Relaxed structures: Ba4Ag2O

Films of Ba4Ag2O were cut with (010) or (100) faces. Each has the bulk's composition, and bare surfaces. Indices refer to the conventional cell of the ordered crystal (P21/m). The in-plane lattice was held at the bulk's, and all atoms relaxed.

The (010) surface of Ba4Ag2O (P21/m), 11.7 Å film, relaxed in r2SCAN:
21
Lattice="9.2861 0.0169 0 -2.2742 7.4309 0 0 0 24.4946" pbc="T T F"
Ba 1.319 3.803 6.48
Ba 8.442 0.552 8.117
O 1.177 2.02 8.065
Ba 3.28 0.624 8.568
Ag -0.967 5.428 8.676
Ag 3.347 5.596 8.759
Ba 1.152 3.476 10.236
Ba 5.788 3.84 10.268
Ag 3.43 1.774 12.247
Ag 8.126 2.019 12.247
O 5.772 5.327 12.247
Ba -1.412 6.677 12.247
Ba 3.77 6.842 12.247
Ba 5.788 3.84 14.226
Ba 1.152 3.476 14.259
Ag 3.347 5.596 15.735
Ag -0.967 5.428 15.819
Ba 3.28 0.624 15.926
Ba 8.442 0.552 16.377
O 1.177 2.02 16.429
Ba 1.319 3.803 18.015

The (010) surface of Ba4Ag2O (P21/m), 11.7 Å film, relaxed in PBEsol:
21
Lattice="9.1445 -0.0006 0 -2.2533 7.2856 0 0 0 24.4946" pbc="T T F"
Ba 1.252 3.75 6.629
O 1.156 1.979 8.185
Ba 8.28 0.544 8.351
Ba 3.232 0.609 8.688
Ag -0.972 5.309 8.76
Ag 3.295 5.471 8.823
Ba 1.152 3.446 10.32
Ba 5.7 3.719 10.302
Ag 3.398 1.728 12.247
Ag 8.005 1.933 12.247
O 5.689 5.205 12.247
Ba -1.364 6.532 12.247
Ba 3.687 6.664 12.247
Ba 1.152 3.446 14.174
Ba 5.7 3.719 14.193
Ag -0.972 5.309 15.735
Ag 3.295 5.471 15.671
Ba 3.232 0.609 15.806
Ba 8.28 0.544 16.143
O 1.156 1.979 16.309
Ba 1.252 3.75 17.866

The (100) surface of Ba4Ag2O (P21/m), 14.6 Å film, relaxed in r2SCAN:
28
Lattice="8.0686 0 0 0 9.2861 0 0 0 27.3251" pbc="T T F"
Ba 0.067 3.784 6.481
Ba 3.968 3.784 6.481
O 2.017 3.608 7.877
Ag 6.051 1.59 7.951
Ag 6.051 5.58 8.378
Ba 2.017 1.42 9.255
Ba 2.017 5.618 9.574
Ba 6.051 8.447 10.311
Ba 6.051 3.274 10.773
Ag 2.017 8.187 11.793
O 6.051 1.033 11.92
Ag 2.017 3.374 12.076
Ba 4.143 0.989 13.506
Ba 7.96 0.989 13.506
Ba 0.108 5.874 13.819
Ba 3.926 5.874 13.819
Ag 6.051 3.489 15.249
O 2.017 5.83 15.405
Ag 6.051 7.962 15.533
Ba 2.017 3.589 16.552
Ba 2.017 7.702 17.014
Ba 6.051 1.245 17.751
Ba 6.051 5.443 18.07
Ag 2.017 1.283 18.947
O 6.051 3.255 19.448
Ag 2.017 5.273 19.374
Ba 4.101 3.079 20.844
Ba 8.002 3.079 20.844

The (100) surface of Ba4Ag2O (P21/m), 14.6 Å film, relaxed in PBEsol:
28
Lattice="7.7831 0 0 0 9.1445 0 0 0 27.3251" pbc="T T F"
Ba 0.041 3.646 6.57
Ba 3.85 3.646 6.57
O 1.946 3.487 7.98
Ag 5.837 1.49 8.076
Ag 5.837 5.474 8.443
Ba 1.946 1.327 9.342
Ba 1.946 5.528 9.589
Ba 5.837 8.266 10.422
Ba 5.837 3.211 10.812
Ag 1.946 8.031 11.823
O 5.837 1.004 11.972
Ag 1.946 3.328 12.079
Ba 3.971 0.985 13.557
Ba 7.704 0.985 13.557
Ba 0.079 5.774 13.768
Ba 3.812 5.774 13.768
Ag 5.837 3.43 15.246
O 1.946 5.754 15.353
Ag 5.837 7.872 15.502
Ba 1.946 3.548 16.513
Ba 1.946 7.637 16.903
Ba 5.837 1.231 17.736
Ba 5.837 5.432 17.983
Ag 1.946 1.284 18.882
Ag 1.946 5.269 19.249
O 5.837 3.272 19.345
Ba 3.933 3.113 20.756
Ba 7.742 3.113 20.756
